Relaxed structures from a DFT study of interstitial W in CaF2 (Fm-3m)

They can include metastable forms and reference structures, such as a clean host or a free molecule. Learned potentials proposed many of the starting structures, and made any amorphous part.

A periodic cell (Ca39F78W, charge +1, atomic moments summing to 0.9 μB), relaxed in r2SCAN:
118
Lattice="-8.1575 5.4383 8.1575 -8.1575 -8.1575 5.4383 8.1575 5.4383 8.1575" pbc="T T T"
F -1.346 -1.393 1.35
Ca -2.666 -0.067 2.668
F -3.943 1.218 3.948
F -4.041 -1.457 4.043
F -1.266 1.318 4.048
F -4.074 -4.115 4.077
F -1.341 -1.385 4.089
F 1.39 1.367 4.089
Ca -2.696 -2.75 5.439
Ca -5.374 -0.177 5.376
Ca 0.03 -0.026 5.439
W -5.44 2.72 5.439
Ca -2.541 2.653 5.377
Ca 2.719 2.718 5.438
Ca -5.437 -5.404 5.459
F -4.148 1.429 6.705
F -6.734 1.464 6.735
F -4.176 4.01 6.727
F -6.789 -6.768 6.814
F -4.072 -4.064 6.81
F -6.79 -4.044 6.8
F -4.041 -1.359 6.802
F -1.347 -1.373 6.801
F -6.793 -1.324 6.797
F -1.357 1.32 6.804
F 1.361 1.351 6.801
F -1.39 4.069 6.796
F 1.333 4.066 6.786
F 4.047 4.069 6.788
F -6.937 4.224 6.928
Ca -8.132 -5.425 8.146
Ca 2.713 5.407 8.131
Ca -5.436 -2.711 8.168
Ca -8.168 -0.011 8.169
Ca -2.713 -0.006 8.169
Ca -0.001 2.712 8.158
Ca -5.5 2.785 8.334
F -9.515 -4.069 9.487
F -6.796 -4.07 9.518
F -4.079 -4.07 9.516
F -9.521 -1.366 9.517
F -6.805 -1.356 9.517
F -4.093 -1.34 9.508
F -1.371 -1.347 9.514
F -9.526 1.346 9.528
F 1.353 1.344 9.505
F -6.83 1.354 9.522
F -4.088 1.372 9.496
F -1.376 1.373 9.512
F 4.07 4.049 9.502
F -4.07 4.118 9.519
F -1.36 4.082 9.513
F 1.354 4.061 9.509
F -6.827 4.125 9.607
Ca -8.158 -2.716 10.878
Ca -2.751 -2.693 10.876
Ca -10.873 -0.011 10.881
Ca -5.446 0 10.881
Ca -0.024 0.032 10.876
Ca -8.167 2.709 10.902
Ca -2.72 2.73 10.877
Ca 2.718 2.684 10.856
Ca -0.013 5.426 10.868
Ca -5.433 5.469 10.904
F -9.517 -1.372 12.238
F -6.804 -1.365 12.237
F -4.099 -1.352 12.212
F -1.377 -1.334 12.227
F -9.512 1.335 12.244
F -6.795 1.353 12.248
F -4.081 1.365 12.227
F -1.365 1.384 12.229
F 1.354 1.395 12.236
F -4.074 4.084 12.238
F -1.361 4.09 12.236
F 1.354 4.088 12.2
F -4.053 6.808 12.247
F -1.33 6.807 12.239
F -12.232 -1.371 12.272
F 1.323 -1.261 12.271
F -6.78 4.07 12.262
F 1.456 6.865 12.306
Ca -10.865 -2.709 13.605
Ca -0.054 -2.651 13.649
Ca -8.158 -0.012 13.596
Ca -2.71 0.009 13.571
Ca -5.431 2.718 13.594
Ca -0.003 2.729 13.593
Ca -2.719 5.434 13.596
Ca -0.179 8.224 13.658
F -4.05 -1.407 14.866
F -1.35 1.372 14.946
F -9.519 -1.364 14.961
F -6.809 -1.401 14.952
F -12.232 -1.344 14.963
F -1.372 -1.326 14.968
F -9.503 1.344 14.959
F -6.79 1.346 14.978
F -4.046 1.365 14.951
F -6.785 4.059 14.965
F -4.071 4.074 14.957
F -1.354 4.083 14.957
F -4.079 6.788 14.955
F -1.363 6.788 14.987
F -1.455 9.559 14.988
Ca -5.378 -0.067 16.137
Ca -10.878 0.006 16.315
Ca -8.164 2.723 16.304
Ca -2.708 2.729 16.303
Ca -5.441 5.429 16.304
Ca -2.744 8.144 16.328
F -4.144 1.252 17.738
F -9.522 1.398 17.669
F -4.084 4.042 17.675
F -6.835 4.077 17.67
F -4.086 6.763 17.673
F -6.729 1.288 17.766
Ca -5.504 2.894 19.096

A periodic cell (Ca39F78W, charge +3, atomic moments summing to 0.9 μB), relaxed in r2SCAN:
118
Lattice="-8.1575 5.4383 8.1575 -8.1575 -8.1575 5.4383 8.1575 5.4383 8.1575" pbc="T T T"
F -1.351 -1.366 1.354
Ca -2.68 -0.058 2.678
F -4.078 -4.079 4.08
F -4.054 -1.359 4.063
F -1.359 -1.364 4.076
F -1.387 1.337 4.054
F 1.345 1.371 4.076
F -4.218 1.472 4.223
Ca -2.691 -2.743 5.439
Ca -5.438 -0.322 5.444
Ca 0.024 -0.023 5.42
W -5.439 2.719 5.438
Ca -2.451 2.719 5.439
Ca 2.72 2.719 5.439
Ca -8.195 -8.099 5.482
Ca -5.441 -5.394 5.473
F -6.658 1.482 6.667
F -4.216 1.482 6.666
F -6.66 3.967 6.652
F -4.217 3.966 6.654
F -6.8 -6.773 6.795
F -6.796 -4.043 6.805
F -4.085 -4.044 6.807
F -1.361 -1.352 6.792
F -6.823 -1.343 6.838
F -4.053 -1.343 6.839
F -1.383 1.334 6.819
F 1.346 1.357 6.785
F -1.387 4.099 6.828
F 1.345 4.064 6.802
F 4.096 4.067 6.803
Ca -8.134 -5.422 8.141
Ca 2.72 5.39 8.146
Ca -5.441 -2.737 8.217
Ca -8.197 -0.046 8.217
Ca -2.675 -0.045 8.216
Ca 0.023 2.701 8.178
Ca -5.438 2.724 8.43
F -9.543 -4.051 9.497
F -6.816 -4.076 9.533
F -4.064 -4.076 9.53
F -9.522 -1.367 9.528
F -6.798 -1.353 9.544
F -4.081 -1.352 9.544
F -1.354 -1.368 9.526
F -6.816 1.342 9.504
F -4.061 1.342 9.5
F 1.367 1.324 9.508
F -9.515 1.361 9.521
F -1.362 1.362 9.522
F -6.82 4.113 9.484
F -4.056 4.116 9.486
F -1.367 4.072 9.51
F 1.358 4.055 9.524
F 4.082 4.056 9.522
Ca 2.723 2.676 10.843
Ca -0.04 5.378 10.838
Ca -8.134 -2.696 10.9
Ca -2.743 -2.697 10.896
Ca -10.849 0.023 10.884
Ca -5.44 -0.025 10.926
Ca -0.027 0.025 10.877
Ca -8.169 2.715 10.898
Ca -2.706 2.714 10.899
Ca -5.439 5.486 10.889
F -9.515 -1.353 12.239
F -1.359 -1.353 12.241
F -9.516 1.362 12.238
F -6.798 1.36 12.238
F -4.079 1.357 12.239
F -1.362 1.358 12.237
F 1.359 1.36 12.236
F -6.794 4.086 12.199
F -4.083 4.085 12.198
F -1.36 4.072 12.235
F 1.342 4.078 12.213
F -4.062 6.81 12.231
F -1.333 6.776 12.208
F -12.215 -1.36 12.259
F -6.794 -1.368 12.277
F -4.083 -1.369 12.274
F 1.497 6.909 12.382
Ca -5.437 2.744 13.55
Ca -10.835 -2.658 13.638
Ca -8.171 0.004 13.575
Ca -2.708 0.003 13.577
Ca -0.026 2.695 13.59
Ca -2.741 5.414 13.575
Ca -0.269 8.157 13.595
F -12.236 -1.335 14.949
F -6.795 4.073 14.93
F -4.076 4.071 14.932
F -1.35 4.085 14.947
F -4.058 6.795 14.938
F -9.508 -1.353 14.967
F -6.82 -1.395 14.988
F -4.056 -1.394 14.991
F -1.365 -1.352 14.964
F -9.515 1.356 14.951
F -6.817 1.379 14.973
F -4.06 1.378 14.973
F -1.362 1.356 14.953
F -1.333 6.77 14.978
F -1.33 9.539 14.982
Ca -5.439 -0.004 16.043
Ca -10.899 0.018 16.295
Ca -8.2 2.764 16.259
Ca -2.677 2.764 16.258
Ca -5.434 5.457 16.256
Ca -2.741 8.142 16.334
F -6.82 4.062 17.636
F -4.051 4.062 17.636
F -9.495 1.385 17.655
F -4.08 6.764 17.668
F -6.661 1.237 17.804
F -4.218 1.238 17.807
Ca -5.435 3.04 19.03
F -6.819 4.078 20.411

A periodic cell (Ca39F78W, charge +5, atomic moments summing to 1 μB), relaxed in r2SCAN:
118
Lattice="-8.1575 5.4383 8.1575 -8.1575 -8.1575 5.4383 8.1575 5.4383 8.1575" pbc="T T T"
F -1.327 -1.3 1.378
Ca -2.725 0.094 2.69
F -1.44 -1.408 4.017
F -1.367 1.401 4.026
F -4.223 -3.956 4.117
F -4.052 -1.196 4.118
F -4.083 1.462 4.083
F 1.339 1.385 4.593
Ca 2.689 3.1 5.272
Ca -0.348 -0.079 5.365
Ca -2.745 2.78 5.421
Ca -5.341 -5.519 5.512
Ca -2.769 -2.72 5.46
Ca -5.453 0.082 5.484
F -6.799 -4.08 6.488
F -4.087 -4.112 6.796
F -1.447 -1.377 6.81
F -6.84 -1.297 6.802
F -4.112 -1.335 6.764
F -6.864 1.396 6.801
F -4.054 1.377 6.793
F -1.295 1.394 6.786
F 4.085 3.95 6.783
F 1.305 3.981 6.76
F -6.804 4.11 6.815
F -4.098 4.081 6.82
F -1.391 4.119 6.776
F -6.779 -6.778 6.914
F 1.498 0.979 7.41
Ca -8.223 -5.383 8.095
Ca -5.453 -2.647 8.051
Ca -5.446 2.66 8.143
Ca -8.185 0.045 8.208
Ca -2.765 0.005 8.153
Ca -0.141 2.842 8.154
Ca -2.685 5.42 8.169
F -6.844 -4.016 9.329
F -4.059 -4.023 9.411
F -9.537 -4.057 9.477
F -6.859 -1.363 9.487
F -4.089 -1.372 9.481
F -1.323 -1.412 9.485
F -4.079 1.34 9.525
F -1.331 1.335 9.51
F -6.826 1.356 9.529
F -6.817 4.042 9.456
F -4.046 4.018 9.473
F -1.365 4.084 9.542
F 1.38 4.083 9.497
F 4.126 4.119 9.488
F -9.697 -1.328 9.552
F -9.602 1.396 9.552
F 1.305 1.563 9.702
Ca -5.439 5.315 10.624
Ca -8.222 -2.679 10.828
Ca -2.728 -2.727 10.831
Ca -5.453 -0.055 10.824
Ca 0.02 5.466 10.849
Ca -0.192 -0.121 10.886
Ca -8.167 2.709 10.872
Ca -2.708 2.689 10.856
Ca -10.798 0.038 11.028
Ca 2.831 3.058 10.965
F -9.509 -1.357 12.247
F -6.81 -1.417 12.206
F -4.093 -1.409 12.202
F -1.424 -1.383 12.222
F -6.812 1.314 12.203
F -3.991 1.319 12.211
F -1.127 1.359 12.235
F -1.343 4.043 12.207
F -6.781 4.21 12.181
F -4.14 4.196 12.189
F -1.344 6.795 12.206
F 1.343 6.816 12.246
F -12.182 -1.384 12.256
F 1.275 -1.276 12.289
F -9.534 1.372 12.274
F 1.334 3.984 12.277
F -4.115 6.813 12.714
Ca -2.446 5.391 13.547
Ca -5.447 -2.685 13.574
Ca -0.018 -2.701 13.608
Ca -8.157 -0.057 13.594
Ca -2.72 -0.047 13.589
Ca -5.429 2.359 13.588
Ca 0.006 8.21 13.583
Ca -0.07 2.813 13.689
Ca -5.473 5.312 13.716
F -6.887 3.94 14.693
F -4.024 3.933 14.68
F -4.097 -1.361 14.938
F -1.343 -1.321 14.922
F -9.541 1.334 14.918
F -1.386 1.389 14.925
F -1.335 9.569 14.931
F -12.203 -1.395 15.047
F -9.514 -1.372 14.954
F -6.781 -1.379 14.955
F -6.819 1.271 14.975
F -4.067 1.267 14.987
F -1.349 4.114 15.018
F -1.471 6.85 14.959
F -4.362 6.357 15.52
Ca -8.223 2.645 16.208
Ca -10.821 0.022 16.298
Ca -2.72 2.688 16.253
Ca -2.573 8.312 16.326
Ca -5.451 0.005 16.358
W -5.504 5.816 17.027
F -6.832 4.41 17.248
F -4.249 4.367 17.247
F -9.517 1.344 17.649
F -6.809 1.543 17.697
F -4.103 1.557 17.713
F -4.094 6.969 17.752
F -5.514 5.435 18.901
Ca -5.448 2.672 19.175

A periodic cell (Ca39F78W, charge +5, atomic moments summing to 1 μB), relaxed in r2SCAN:
118
Lattice="-8.1575 5.4383 8.1575 -8.1575 -8.1575 5.4383 8.1575 5.4383 8.1575" pbc="T T T"
F -1.341 -1.407 1.297
Ca -2.616 -0.142 2.601
F -4.091 -4.077 4.045
F -4.034 -1.373 3.969
F -1.376 1.284 3.959
F -1.359 -1.387 4.06
F 1.323 1.398 4.054
F -4.266 1.503 4.754
Ca -2.179 2.717 5.346
Ca -5.448 -5.372 5.449
Ca -2.699 -2.753 5.405
Ca -5.456 -0.553 5.368
Ca 0.035 -0.045 5.376
Ca 2.711 2.741 5.424
W -5.441 2.717 5.839
F -1.41 -1.32 6.747
F 1.327 1.36 6.74
F -6.802 -6.745 6.751
F -6.79 -4.013 6.775
F -4.11 -4.006 6.775
F -6.868 -1.336 6.834
F -4.04 -1.32 6.831
F -1.385 1.297 6.797
F -1.404 4.147 6.798
F 1.331 4.069 6.794
F 4.082 4.068 6.798
F -5.5 1.083 6.939
F -3.808 2.662 6.928
F -7.081 2.773 6.924
F -5.391 4.36 6.915
Ca -8.108 -5.398 8.076
Ca -5.449 -2.727 8.229
Ca -2.678 -0.056 8.248
Ca 0.017 2.678 8.158
Ca 2.704 5.359 8.179
Ca -8.223 -0.061 8.252
Ca -5.446 2.734 8.809
F -9.519 -4.002 9.409
F -6.828 -4.066 9.522
F -4.066 -4.064 9.52
F -9.517 -1.362 9.534
F -1.385 -1.362 9.527
F 1.353 1.289 9.471
F -9.529 1.362 9.507
F -1.373 1.362 9.509
F -1.401 4.031 9.458
F 1.338 4.027 9.493
F 4.078 4.026 9.486
F -6.874 4.177 9.531
F -4.023 4.175 9.539
F -6.795 -1.348 9.566
F -4.106 -1.346 9.569
F -6.862 1.297 9.6
F -4.042 1.292 9.602
F -12.394 -4.268 10.177
Ca 2.706 2.623 10.774
Ca -0.127 5.295 10.759
Ca -8.115 -2.666 10.913
Ca -2.786 -2.665 10.909
Ca -10.828 0.041 10.871
Ca -0.07 0.036 10.866
Ca -8.208 2.702 10.923
Ca -2.693 2.7 10.924
Ca -5.45 5.544 10.9
Ca -5.453 -0.07 11.004
F 1.284 4.056 12.129
F -1.367 6.726 12.115
F -12.187 -1.356 12.222
F -9.5 -1.329 12.241
F -1.397 -1.33 12.238
F -9.516 1.35 12.239
F -1.385 1.346 12.238
F 1.347 1.352 12.205
F -6.785 4.072 12.184
F -4.117 4.072 12.186
F -1.384 4.051 12.224
F -4.065 6.834 12.212
F -6.809 1.354 12.313
F -4.094 1.353 12.317
F -6.8 -1.374 12.367
F -4.102 -1.379 12.359
F 1.505 6.968 12.91
Ca -2.774 5.396 13.535
Ca -0.556 8.162 13.506
Ca -10.822 -2.62 13.647
Ca -0.079 -2.625 13.642
Ca -8.184 0.009 13.617
Ca -2.718 0.001 13.617
Ca -5.451 2.747 13.573
Ca -0.048 2.676 13.565
F -1.38 -1.352 14.943
F -12.252 -1.305 14.914
F -9.516 -1.345 14.95
F -9.536 1.374 14.912
F -1.37 1.367 14.917
F -6.819 4.067 14.885
F -4.081 4.064 14.891
F -1.337 4.113 14.907
F -4.059 6.796 14.897
F -1.35 9.587 14.946
F -1.334 6.734 14.952
F -6.827 1.366 15.147
F -4.074 1.362 15.144
F -6.819 -1.404 15.169
F -4.078 -1.401 15.166
Ca -5.452 -0.012 16.13
Ca -10.952 0.046 16.234
Ca -8.289 2.839 16.183
Ca -2.61 2.831 16.191
Ca -5.45 5.476 16.178
Ca -2.751 8.114 16.311
F -6.88 4.061 17.54
F -4.015 4.067 17.54
F -9.527 1.44 17.561
F -4.095 6.729 17.631
F -6.621 1.195 18.33
Ca -5.445 3.264 18.93
F -6.868 4.066 20.376

A periodic cell (Ca20F40W, charge +5, atomic moments summing to 1 μB), relaxed in r2SCAN:
61
Lattice="-2.7192 5.4383 8.1575 8.1575 5.4383 2.7192 -8.1575 5.4383 -2.7192" pbc="T T T"
F -6.74 6.767 -1.263
F -4.021 6.784 -1.34
Ca -5.363 5.363 -0.082
Ca -2.718 2.723 -0.003
Ca -2.719 8.159 -0.002
Ca -0.073 5.362 0.076
F -4.052 4.092 1.286
F -4.157 6.758 1.306
F -1.416 6.784 1.335
F 1.303 6.767 1.257
F -4.089 9.564 1.312
F 1.315 9.553 1.276
F 1.405 4.114 1.438
F -1.41 9.519 1.351
F -1.387 4.083 1.462
F -6.741 8.919 1.535
F -7.334 6.671 1.687
Ca 0.026 2.714 2.385
Ca -2.762 5.488 2.636
Ca 2.817 5.48 2.635
Ca -0.073 8.153 2.587
Ca -2.778 10.867 2.643
W -8.162 8.151 2.714
Ca -4.935 8.164 2.742
Ca 8.062 5.48 2.797
F -7.336 9.628 3.751
F -6.752 7.379 3.911
F 1.412 6.768 3.952
F 4.104 6.803 4.006
F -1.443 6.903 4.038
F 1.395 9.42 3.96
F -1.48 9.54 4.033
F -4.092 12.183 4.002
F -4.068 6.747 4.149
F 6.776 6.785 4.157
F -4.141 9.568 4.169
F -1.415 12.825 4.234
F -0.827 4.195 4.404
Ca 2.829 8.16 5.327
Ca 0.002 6.053 5.436
Ca 0.002 10.249 5.436
Ca -3.227 13.601 5.41
Ca -2.825 8.159 5.543
Ca -5.394 10.925 5.517
F -0.835 12.107 6.455
F -1.421 14.354 6.619
F -6.769 9.521 6.691
F 4.143 9.569 6.703
F 1.446 6.903 6.835
F 1.484 9.539 6.839
F -4.002 12.195 6.848
F -4.101 6.804 6.864
F -1.409 6.766 6.919
F -1.391 9.419 6.911
F -4.102 9.53 6.865
Ca 2.781 10.867 8.228
Ca 0.075 8.153 8.285
Ca -0.025 13.591 8.485
F 1.383 12.224 9.431
F 1.412 9.52 9.521
F 4.089 9.564 9.56

A periodic cell (Ca39F78W, charge +5, atomic moments summing to 1 μB), relaxed in r2SCAN:
118
Lattice="-8.1575 5.4383 8.1575 -8.1575 -8.1575 5.4383 8.1575 5.4383 8.1575" pbc="T T T"
F -1.344 -1.398 1.34
Ca -2.646 -0.133 2.642
F -4.014 -1.427 4.021
F -1.413 1.283 4.019
F -4.078 -4.082 4.077
F -1.334 -1.388 4.067
F 1.32 1.381 4.066
F -4.648 1.218 4.407
Ca -2.654 -2.765 5.424
Ca 0.053 -0.051 5.391
W -5.442 2.711 5.434
Ca -2.142 2.722 5.44
Ca 2.718 2.719 5.438
Ca -5.441 -5.351 5.506
Ca -5.442 -0.654 5.454
F -6.239 1.233 6.484
F -4.637 4.204 6.457
F -4.003 1.97 6.609
F -6.804 -6.759 6.787
F -6.788 -4.027 6.811
F -4.092 -3.992 6.807
F -1.368 -1.333 6.768
F 1.352 1.358 6.765
F 1.323 4.061 6.808
F 4.079 4.056 6.808
F -6.869 -1.407 6.896
F -4.002 -1.313 6.901
F -1.323 1.296 6.856
F -1.409 4.157 6.867
Ca -8.113 -5.409 8.111
Ca 0.05 2.69 8.206
Ca 2.714 5.355 8.155
Ca -5.433 -2.75 8.278
Ca -8.229 -0.103 8.263
Ca -2.625 -0.064 8.266
Ca -5.434 2.732 8.538
F -6.827 4.14 9.434
F -4.049 4.146 9.421
F -9.482 -4.012 9.464
F -9.527 -1.384 9.549
F -1.35 -1.37 9.549
F -6.825 1.332 9.458
F -4.055 1.333 9.479
F 1.37 1.307 9.503
F -9.512 1.35 9.528
F -1.358 1.373 9.538
F 1.354 4.041 9.529
F 4.075 4.022 9.515
F -1.387 4.066 9.492
F -6.807 -4.077 9.55
F -4.034 -4.074 9.55
F -6.787 -1.347 9.58
F -4.078 -1.339 9.577
F -12.158 -4.709 9.696
Ca 2.719 2.632 10.806
Ca -0.098 5.341 10.796
Ca -8.105 -2.668 10.924
Ca -2.775 -2.661 10.924
Ca -10.814 0.045 10.89
Ca -5.435 -0.037 10.948
Ca -0.06 0.051 10.89
Ca -8.171 2.708 10.887
Ca -2.704 2.714 10.889
Ca -5.446 5.523 10.877
F -4.097 4.086 12.146
F -9.493 -1.33 12.245
F -1.381 -1.333 12.247
F -9.493 1.361 12.236
F -6.791 1.362 12.234
F -4.079 1.36 12.239
F -1.385 1.359 12.237
F 1.361 1.361 12.236
F -6.777 4.083 12.155
F -1.382 4.052 12.227
F 1.284 4.08 12.172
F -1.397 6.734 12.174
F -4.078 6.82 12.225
F -6.781 -1.361 12.319
F -4.099 -1.365 12.321
F -12.175 -1.302 12.294
F 1.275 7.399 12.433
Ca -5.435 2.76 13.523
Ca -2.773 5.383 13.548
Ca -8.171 0.015 13.582
Ca -2.705 0.002 13.584
Ca -0.062 2.667 13.581
Ca -0.58 8.158 13.596
Ca -10.803 -2.584 13.677
Ca -0.101 -2.623 13.677
F 1.283 8.91 14.755
F -1.361 1.346 14.939
F -9.513 1.369 14.941
F -6.788 4.068 14.889
F -4.078 4.06 14.899
F -1.35 4.088 14.923
F -4.034 6.793 14.919
F -6.827 -1.423 15.029
F -12.24 -1.3 14.953
F -9.498 -1.319 14.978
F -1.386 -1.349 14.981
F -6.827 1.391 15.009
F -4.056 1.386 14.995
F -1.313 6.723 15.019
F -1.397 9.581 15.012
F -4.047 -1.424 15.053
Ca -5.444 -0.012 15.93
Ca -8.23 2.822 16.207
Ca -2.627 2.783 16.208
Ca -5.435 5.469 16.195
Ca -10.925 0.047 16.27
Ca -2.765 8.112 16.358
F -9.473 1.436 17.608
F -4.007 4.029 17.574
F -6.868 4.122 17.576
F -4.092 6.712 17.663
F -6.232 1.475 17.98
Ca -5.446 3.361 19.017
F -6.875 4.073 20.454

A periodic cell (Ca20F40W, charge +5, net moment 1 μB), relaxed in HSE06:
61
Lattice="-2.7192 5.4383 8.1575 8.1575 5.4383 2.7192 -8.1575 5.4383 -2.7192" pbc="T T T"
Ca -8.091 5.451 -2.672
F -4.129 6.831 -1.296
F -6.714 6.888 -1.33
Ca -2.622 2.599 0.005
Ca -0.057 5.439 0.071
Ca -2.386 8.132 0.094
Ca -5.59 5.154 0.166
Ca -5.414 8.015 0.183
F -4.107 3.879 1.151
F -4.057 6.621 1.206
F -6.89 6.661 1.171
F 3.979 6.845 1.332
F -1.398 4.028 1.358
F 1.243 6.835 1.388
F 1.457 9.476 1.391
F -1.347 6.755 1.467
F -1.363 9.543 1.461
F 1.424 4.046 1.765
F 4.1 4.071 1.884
F -6.611 9.148 1.857
F -4.324 9.08 1.995
Ca -2.744 5.397 2.646
Ca -0.267 2.678 2.712
Ca 2.641 5.762 2.699
Ca -2.622 10.963 2.784
Ca -0.135 8.138 2.853
W -5.571 8.638 3.444
F -6.979 7.342 3.625
F -4.474 7.119 3.834
F -6.78 10.045 4.017
F -1.3 4.154 4.068
F 4.085 6.628 4.132
F 1.237 6.703 4.133
F 6.814 6.748 4.058
F -1.678 6.861 4.139
F -9.451 9.56 4.106
F -4.037 12.344 4.111
F -1.399 12.278 4.124
F 1.272 9.396 4.234
F -1.461 9.547 4.181
F -4.12 9.704 4.219
F -5.823 8.462 5.342
Ca -0.255 5.637 5.434
Ca -0.09 10.88 5.437
Ca -2.659 13.69 5.448
Ca 2.762 8.173 5.482
Ca -2.736 8.265 5.622
Ca -5.352 11.258 5.553
F -4.046 6.788 6.757
F 1.385 7.061 6.849
F 4.042 9.678 6.791
F -1.37 12.201 6.817
F -1.397 6.887 6.866
F -1.452 9.56 6.933
F -4.253 9.665 6.891
F -3.966 12.339 6.858
F 1.257 9.857 7.026
Ca -0.032 8.25 8.021
Ca -0.238 13.493 8.151
Ca 2.754 10.81 8.357
F 4.139 9.54 9.575

A periodic cell (Ca20F40W, charge +4, net moment 2 μB), relaxed in HSE06:
61
Lattice="-2.7192 5.4383 8.1575 8.1575 5.4383 2.7192 -8.1575 5.4383 -2.7192" pbc="T T T"
F -6.753 6.775 -1.323
Ca -5.383 5.413 -0.051
Ca -2.719 2.719 -0.003
Ca -0.055 5.412 0.046
Ca -2.719 8.157 -0.003
F -4.073 4.084 1.307
F -4.129 6.782 1.338
F 1.315 6.776 1.316
F -4.13 9.532 1.339
F 1.315 9.537 1.316
F -1.378 4.094 1.408
F 1.404 4.1 1.396
F -1.409 6.792 1.351
F -1.409 9.522 1.351
F -6.969 6.965 1.534
Ca 0.025 2.718 2.388
Ca -2.769 5.463 2.661
Ca 2.774 5.463 2.667
W -8.151 8.155 2.716
Ca -5.112 8.156 2.739
Ca -0.077 8.157 2.655
Ca -2.768 10.85 2.661
Ca 8.102 5.464 2.766
F -9.347 9.345 3.897
F -6.977 9.348 3.906
F 1.367 6.795 4.011
F 4.084 6.792 4.027
F 1.366 9.518 4.011
F -4.039 12.214 4.031
F -4.118 6.776 4.12
F -1.424 6.794 4.07
F 6.78 6.781 4.127
F -4.119 9.538 4.12
F -1.424 9.519 4.07
F -1.182 3.908 4.248
F -1.182 12.406 4.248
F 1.188 3.909 4.253
Ca 0.002 5.816 5.435
Ca 2.78 8.157 5.359
Ca 0.002 10.498 5.435
Ca -3.051 13.595 5.412
Ca -2.781 8.157 5.513
Ca -5.389 10.902 5.491
F -1.189 12.406 6.617
F 1.182 12.404 6.626
F -6.78 9.533 6.744
F -4.084 6.791 6.845
F 1.424 6.795 6.802
F -4.084 9.522 6.845
F 1.424 9.518 6.802
F 4.119 9.538 6.75
F -6.748 12.229 6.801
F -4.027 12.219 6.813
F -1.366 6.794 6.859
F -1.366 9.519 6.859
Ca 0.077 8.157 8.217
Ca 2.767 10.85 8.21
Ca -0.021 13.595 8.483
F 1.409 9.522 9.52
F 4.13 9.533 9.532
F 1.378 12.219 9.464

A periodic cell (Ca20F40W, charge +3, net moment 1 μB), relaxed in HSE06:
61
Lattice="-2.7192 5.4383 8.1575 8.1575 5.4383 2.7192 -8.1575 5.4383 -2.7192" pbc="T T T"
F -6.765 6.781 -1.328
Ca -2.719 2.718 -0.003
Ca -5.401 5.419 -0.033
Ca -0.038 5.42 0.027
Ca -2.719 8.157 -0.003
F -4.072 4.084 1.324
F -4.114 6.785 1.345
F -1.393 6.791 1.35
F 1.327 6.781 1.322
F -4.114 9.529 1.346
F -1.393 9.522 1.35
F 1.327 9.532 1.322
F -1.371 4.09 1.392
F 1.392 4.094 1.391
F -6.936 6.914 1.503
Ca 0.014 2.719 2.475
Ca -2.749 5.456 2.679
Ca 2.757 5.456 2.686
Ca 8.12 5.455 2.746
W -8.157 8.157 2.717
Ca -5.197 8.157 2.73
Ca -0.054 8.157 2.659
Ca -2.75 10.858 2.679
F -9.379 9.4 3.929
F -6.944 9.4 3.938
F 1.368 6.804 4.025
F 4.086 6.791 4.043
F 1.368 9.509 4.025
F -4.044 12.219 4.043
F -4.113 6.781 4.108
F -1.41 6.804 4.067
F 6.787 6.784 4.111
F -4.113 9.532 4.108
F -1.41 9.51 4.067
F -1.213 3.961 4.214
F 1.222 3.961 4.222
F -1.213 12.352 4.214
Ca 0 5.768 5.435
Ca 2.776 8.157 5.381
Ca 0 10.546 5.435
Ca -2.961 13.595 5.421
Ca -2.776 8.157 5.489
Ca -5.408 10.894 5.473
F -1.221 12.352 6.649
F 1.213 12.352 6.657
F -4.085 6.791 6.828
F -1.368 6.804 6.846
F 1.41 6.804 6.804
F -6.787 9.528 6.76
F -4.085 9.522 6.828
F -1.368 9.51 6.846
F 1.41 9.51 6.804
F 4.113 9.532 6.762
F -6.765 12.23 6.802
F -4.043 12.223 6.806
Ca 0.054 8.157 8.212
Ca 2.75 10.858 8.192
Ca -0.014 13.595 8.396
F 1.393 9.522 9.521
F 4.114 9.529 9.525
F 1.371 12.223 9.479

A periodic cell (Ca20F40W, charge +2), relaxed in HSE06:
61
Lattice="-2.7192 5.4383 8.1575 8.1575 5.4383 2.7192 -8.1575 5.4383 -2.7192" pbc="T T T"
F -6.774 6.782 -1.347
Ca -2.719 2.718 -0.002
Ca -5.415 5.433 -0.014
Ca -0.023 5.434 0.007
Ca -2.719 8.156 -0.003
F -4.072 4.082 1.338
F 1.336 6.782 1.341
F 1.336 9.532 1.342
F -1.363 4.089 1.371
F 1.383 4.093 1.372
F -4.093 6.786 1.352
F -1.379 6.793 1.351
F -4.093 9.528 1.352
F -1.379 9.521 1.351
F -6.889 6.888 1.458
Ca 0.014 2.719 2.512
Ca -2.73 5.442 2.693
Ca 2.742 5.442 2.705
Ca 8.135 5.441 2.727
W -8.156 8.159 2.712
Ca -5.232 8.157 2.729
Ca -0.039 8.156 2.678
Ca -2.73 10.871 2.693
F 1.366 6.8 4.043
F -9.425 9.423 3.975
F -6.899 9.424 3.985
F 1.365 9.512 4.043
F -4.095 6.782 4.099
F -1.392 6.8 4.07
F 4.085 6.793 4.057
F 6.795 6.786 4.091
F -4.095 9.532 4.1
F -1.392 9.512 4.07
F -4.064 12.22 4.052
F -1.26 3.987 4.167
F 1.269 3.987 4.176
F -1.259 12.326 4.168
Ca 0.001 5.66 5.435
Ca 2.757 8.157 5.395
Ca 0.001 10.65 5.435
Ca -2.927 13.595 5.421
Ca -2.757 8.157 5.475
Ca -5.428 10.881 5.459
F -1.267 12.328 6.694
F 1.258 12.328 6.704
F -4.084 6.793 6.814
F -1.365 6.8 6.827
F 1.391 6.8 6.801
F -6.793 9.527 6.781
F -4.084 9.52 6.814
F -1.366 9.513 6.827
F 1.392 9.513 6.801
F 4.093 9.532 6.771
F -6.779 12.232 6.801
F -4.064 12.224 6.8
Ca 0.04 8.157 8.192
Ca 2.73 10.871 8.178
Ca -0.014 13.595 8.363
F 1.379 9.52 9.52
F 4.093 9.528 9.519
F 1.364 12.224 9.5
